Relaxed structures: Sc2TiNi9

One point defect at a time was put into Sc2TiNi9: Ni-on-Ti antisite; B interstitial. The perfect cell has 48 atoms. Its lattice was held, and the atoms relaxed.

Sc2TiNi9 (P4/mmm), relaxed in r2SCAN:
{"group": "P4/mmm", "cell": {"a": 3.633, "c": 10.925}, "sites": [["Ni", "1c", 0.5, 0.5, 0], ["Ni", "2e", 0, 0.5, 0.5], ["Ni", "2h", 0.5, 0.5, 0.3286], ["Ni", "4i", 0, 0.5, 0.1578], ["Sc", "2g", 0, 0, 0.331], ["Ti", "1a", 0, 0, 0]]}

Sc2TiNi9 (P4/mmm), relaxed in PBEsol:
{"group": "P4/mmm", "cell": {"a": 3.616, "c": 10.878}, "sites": [["Ni", "1c", 0.5, 0.5, 0], ["Ni", "2e", 0, 0.5, 0.5], ["Ni", "2h", 0.5, 0.5, 0.329], ["Ni", "4i", 0, 0.5, 0.1582], ["Sc", "2g", 0, 0, 0.3313], ["Ti", "1a", 0, 0, 0]]}

A neutral Ni-on-Ti antisite in Sc2TiNi9 (P4/mmm), 48-atom cell, spin-polarized, relaxed in r2SCAN:
{"group": "I4/mmm", "cell": {"a": 7.266, "c": 21.849}, "sites": [["Ni", "2a", 0, 0, 0], ["Ni", "8h", 0.2482, 0.2482, 0], ["Ni", "16m", 0.2494, 0.2494, 0.1641], ["Ni", "16n", 0, 0.2452, 0.0777], ["Ni", "16n", 0, 0.2501, 0.2503], ["Ni", "16n", 0, 0.2513, 0.4213], ["Sc", "4e", 0, 0, 0.1665], ["Sc", "4e", 0, 0, 0.3348], ["Sc", "8g", 0, 0.5, 0.1649], ["Ti", "2b", 0, 0, 0.5], ["Ti", "4c", 0, 0.5, 0]]}

A neutral Ni-on-Ti antisite in Sc2TiNi9 (P4/mmm), 48-atom cell, spin-polarized, relaxed in PBEsol:
{"group": "I4/mmm", "cell": {"a": 7.232, "c": 21.756}, "sites": [["Ni", "2a", 0, 0, 0], ["Ni", "8h", 0.2476, 0.2476, 0], ["Ni", "16m", 0.2497, 0.2497, 0.1643], ["Ni", "16n", 0, 0.2461, 0.0778], ["Ni", "16n", 0, 0.25, 0.2502], ["Ni", "16n", 0, 0.2508, 0.4212], ["Sc", "4e", 0, 0, 0.1661], ["Sc", "4e", 0, 0, 0.3346], ["Sc", "8g", 0, 0.5, 0.1649], ["Ti", "2b", 0, 0, 0.5], ["Ti", "4c", 0, 0.5, 0]]}

A neutral B interstitial in Sc2TiNi9 (P4/mmm), 48-atom cell, relaxed in r2SCAN:
{"group": "I4/mmm", "cell": {"a": 7.266, "c": 21.849}, "sites": [["B", "2b", 0, 0, 0.5], ["Ni", "4d", 0, 0.5, 0.25], ["Ni", "4e", 0, 0, 0.0861], ["Ni", "4e", 0, 0, 0.2509], ["Ni", "4e", 0, 0, 0.4098], ["Ni", "8g", 0, 0.5, 0.0868], ["Ni", "8i", 0, 0.2452, 0], ["Ni", "8j", 0, 0.2688, 0.5], ["Ni", "16n", 0, 0.249, 0.1716], ["Ni", "16n", 0, 0.2518, 0.3288], ["Sc", "16m", 0.2477, 0.2477, 0.0854], ["Ti", "8f", 0.25, 0.25, 0.25]]}

A neutral B interstitial in Sc2TiNi9 (P4/mmm), 48-atom cell, relaxed in PBEsol:
{"group": "I4/mmm", "cell": {"a": 7.232, "c": 21.756}, "sites": [["B", "2b", 0, 0, 0.5], ["Ni", "4d", 0, 0.5, 0.25], ["Ni", "4e", 0, 0, 0.086], ["Ni", "4e", 0, 0, 0.2509], ["Ni", "4e", 0, 0, 0.4097], ["Ni", "8g", 0, 0.5, 0.0868], ["Ni", "8i", 0, 0.2451, 0], ["Ni", "8j", 0, 0.2694, 0.5], ["Ni", "16n", 0, 0.249, 0.1715], ["Ni", "16n", 0, 0.2519, 0.329], ["Sc", "16m", 0.2477, 0.2477, 0.0853], ["Ti", "8f", 0.25, 0.25, 0.25]]}
